Relaxed structures: ZrAl3

In ZrAl3, one Al atom in 24 (site 3 of 3) was replaced by Zn, Ga or Ge. All runs used one cell of 32 atoms, in which the atoms and the lattice relaxed.

Zn substituting for Al (site 3 of 3) in ZrAl3 (C2/m), 1 in 24, relaxed in r2SCAN (VASP):
32
Lattice="-7.9965 0.0013 -0.0012 -0.0013 7.9965 0.0012 1.9975 1.9975 -8.6015" pbc="T T T"
Zr -6.002 1.996 -6.569
Zr -2.001 1.995 -6.57
Zr -6.002 5.997 -6.57
Zr -2.002 5.996 -6.57
Al -3.999 3.999 -6.437
Al -0.004 3.998 -6.441
Al -4 7.994 -6.441
Al -0.005 7.993 -6.427
Al -3.993 1.997 -4.304
Al -0.004 1.998 -4.302
Al -6 4.005 -4.304
Al -2.001 4.012 -4.289
Al -3.985 5.997 -4.289
Al -0.013 5.995 -4.287
Al -5.999 7.994 -4.302
Al -2.003 7.985 -4.287
Al -5.997 2.001 -2.164
Al -1.999 2 -2.164
Al -5.998 5.999 -2.164
Zn -2.001 5.997 -2.088
Zr -4.003 3.995 -2.044
Zr 0.006 3.994 -2.044
Zr -4.004 8.004 -2.044
Zr 0.005 8.003 -2.042
Al -5.997 0.003 -0.008
Al -1.999 0.004 -0.011
Al -4.001 1.999 -0.008
Al 0.002 1.999 -0.007
Al -5.999 3.997 -0.008
Al -1.999 3.995 -0.011
Al -7.994 5.999 -0.011
Al -4.003 5.999 -0.011

Zn substituting for Al (site 3 of 3) in ZrAl3 (C2/m), 1 in 24, relaxed in PBEsol (VASP):
32
Lattice="-7.9724 0.001 -0.0013 -0.001 7.9724 0.0013 1.9914 1.9914 -8.5818" pbc="T T T"
Zr -5.984 1.99 -6.554
Zr -1.995 1.989 -6.556
Zr -5.984 5.978 -6.556
Zr -1.995 5.978 -6.555
Al -3.986 3.987 -6.425
Al -0.004 3.986 -6.43
Al -3.987 7.969 -6.43
Al -0.005 7.969 -6.418
Al -3.981 1.991 -4.295
Al -0.005 1.992 -4.293
Al -5.982 3.993 -4.295
Al -1.995 4.003 -4.276
Al -3.971 5.979 -4.276
Al -0.016 5.976 -4.274
Al -5.981 7.968 -4.293
Al -1.997 7.958 -4.274
Al -5.979 1.995 -2.157
Al -1.993 1.994 -2.156
Al -5.98 5.98 -2.156
Zn -1.993 5.98 -2.077
Zr -3.99 3.983 -2.04
Zr 0.005 3.983 -2.039
Zr -3.991 7.979 -2.039
Zr 0.005 7.979 -2.038
Al -5.979 0.002 -0.008
Al -3.988 1.993 -0.008
Al 0.001 1.993 -0.007
Al -5.98 3.985 -0.008
Al -1.993 3.986 -0.013
Al -3.987 5.98 -0.013
Al -0.001 5.979 -0.011
Al -1.994 7.973 -0.011

Ga substituting for Al (site 3 of 3) in ZrAl3 (C2/m), 1 in 24, relaxed in r2SCAN (VASP):
32
Lattice="-7.9849 0.0013 -0.0007 -0.0013 7.9849 0.0007 1.9952 1.9952 -8.6316" pbc="T T T"
Al -0.001 2.011 -8.62
Al -0.002 5.973 -8.619
Al -5.976 7.986 -8.62
Al -2.013 7.985 -8.619
Zr -5.989 1.998 -6.582
Zr -1.998 1.997 -6.585
Zr -5.989 5.988 -6.585
Zr -1.999 5.988 -6.581
Al -3.994 3.993 -6.475
Al -0.001 3.992 -6.466
Al -3.994 7.985 -6.466
Al -0.002 7.984 -6.467
Al -3.993 1.998 -4.319
Al -0.001 1.996 -4.317
Al -5.989 3.993 -4.319
Al -1.998 3.99 -4.326
Al -3.996 5.988 -4.326
Al 0 5.989 -4.324
Al -5.99 7.985 -4.317
Al -1.997 7.986 -4.324
Al -5.989 1.997 -2.173
Al -1.997 1.996 -2.168
Al -5.99 5.99 -2.168
Zr -3.983 4.003 -2.054
Zr -0.011 4.003 -2.054
Ga -1.998 5.988 -2.094
Zr -3.984 7.975 -2.054
Zr -0.012 7.975 -2.052
Al -5.989 0.005 -0.009
Al -7.981 1.997 -0.009
Al -3.997 1.997 -0.008
Al -5.989 3.99 -0.008

Ga substituting for Al (site 3 of 3) in ZrAl3 (C2/m), 1 in 24, relaxed in PBEsol (VASP):
32
Lattice="-7.9603 0.001 -0.0005 -0.001 7.9603 0.0005 1.9893 1.9893 -8.6146" pbc="T T T"
Al 0 2 -8.604
Al -0.001 5.959 -8.604
Al -5.961 7.961 -8.604
Al -2.003 7.96 -8.604
Zr -5.97 1.992 -6.568
Zr -1.991 1.991 -6.57
Zr -5.97 5.97 -6.57
Zr -1.992 5.969 -6.567
Al -3.981 3.98 -6.465
Al -0.001 3.98 -6.457
Al -3.981 7.96 -6.457
Al -0.001 7.96 -6.458
Al -3.98 1.991 -4.31
Al -0.002 1.99 -4.309
Al -5.97 3.981 -4.31
Al -1.991 3.98 -4.315
Al -3.982 5.97 -4.315
Al -0.002 5.971 -4.314
Al -5.971 7.959 -4.309
Al -1.991 7.96 -4.314
Al -5.971 1.991 -2.165
Al -1.991 1.99 -2.159
Al -5.971 5.971 -2.159
Zr -3.971 3.991 -2.051
Zr -0.011 3.99 -2.051
Ga -1.991 5.97 -2.095
Zr -3.971 7.95 -2.051
Zr -0.012 7.949 -2.05
Al -5.971 0.004 -0.008
Al -7.957 1.991 -0.008
Al -3.983 1.991 -0.007
Al -5.971 3.978 -0.007

Ge substituting for Al (site 3 of 3) in ZrAl3 (C2/m), 1 in 24, relaxed in r2SCAN (VASP):
32
Lattice="-7.9768 -0.0001 0.0002 0.0001 7.9768 -0.0002 1.9944 1.9944 -8.6446" pbc="T T T"
Al 0.001 2.02 -8.61
Al 0 5.958 -8.609
Al -5.957 7.978 -8.61
Al -2.019 7.977 -8.609
Zr -5.978 1.999 -6.586
Zr -1.996 1.998 -6.59
Zr -5.978 5.981 -6.59
Zr -1.996 5.981 -6.585
Al -3.989 3.988 -6.499
Al 0.002 3.988 -6.467
Al -3.989 7.978 -6.467
Al 0.002 7.979 -6.483
Al -1.996 3.976 -4.353
Al -4.001 5.981 -4.353
Al 0.011 5.986 -4.352
Al -1.991 7.988 -4.352
Al -3.993 1.997 -4.327
Al 0.003 1.994 -4.326
Al -5.98 3.984 -4.327
Al -5.982 7.98 -4.326
Al -5.983 1.994 -2.184
Al -1.995 1.994 -2.178
Al -5.983 5.982 -2.178
Zr -3.961 4.015 -2.067
Zr -0.03 4.016 -2.064
Zr -3.961 7.947 -2.064
Zr -0.03 7.947 -2.064
Ge -1.995 5.982 -2.03
Al -5.983 0.007 -0.016
Al -7.969 1.993 -0.016
Al -3.996 1.994 -0.014
Al -5.982 3.981 -0.014

Ge substituting for Al (site 3 of 3) in ZrAl3 (C2/m), 1 in 24, relaxed in PBEsol (VASP):
32
Lattice="-7.9521 -0.0001 0.0004 0.0001 7.9521 -0.0004 1.9885 1.9885 -8.6284" pbc="T T T"
Al 0.001 2.009 -8.596
Al 0 5.944 -8.596
Al -5.943 7.953 -8.596
Al -2.008 7.952 -8.596
Zr -5.96 1.992 -6.571
Zr -1.989 1.992 -6.575
Zr -5.96 5.963 -6.575
Zr -1.989 5.963 -6.572
Al -3.976 3.976 -6.489
Al 0.002 3.976 -6.46
Al -3.976 7.954 -6.46
Al 0.002 7.954 -6.472
Al -3.979 1.991 -4.318
Al 0.003 1.988 -4.317
Al -5.961 3.972 -4.318
Al -1.989 3.966 -4.342
Al -3.986 5.963 -4.342
Al 0.009 5.966 -4.341
Al -5.963 7.954 -4.317
Al -1.985 7.961 -4.341
Al -5.964 1.988 -2.176
Al -1.988 1.988 -2.167
Al -5.964 5.963 -2.167
Zr -3.948 4.004 -2.062
Zr -0.03 4.004 -2.061
Zr -3.948 7.922 -2.061
Zr -0.03 7.922 -2.061
Ge -1.988 5.963 -2.049
Al -5.965 0.006 -0.014
Al -7.946 1.987 -0.014
Al -3.982 1.988 -0.013
Al -5.964 3.97 -0.013
